Relaxed structures: WRu

The Ru and W atoms of WRu were arranged in different patterns on the sites that they share. All patterns used one cell of 8 atoms, and the atoms and the lattice relaxed.

WRu (Imma), relaxed in PBEsol (GPAW):
{"group": "Imma", "cell": {"a": 5.482, "b": 7.79, "c": 5.456}, "sites": [["Ru", "4a", 0, 0, 0], ["Ru", "4d", 0.25, 0.25, 0.75], ["W", "4b", 0, 0, 0.5], ["W", "4c", 0.25, 0.25, 0.25]]}

WRu (Fd-3m), relaxed in PBEsol (GPAW):
{"group": "Fd-3m", "origin": 2, "cell": {"a": 7.757}, "sites": [["Ru", "16c", 0, 0, 0], ["W", "16d", 0, 0, 0.5]]}
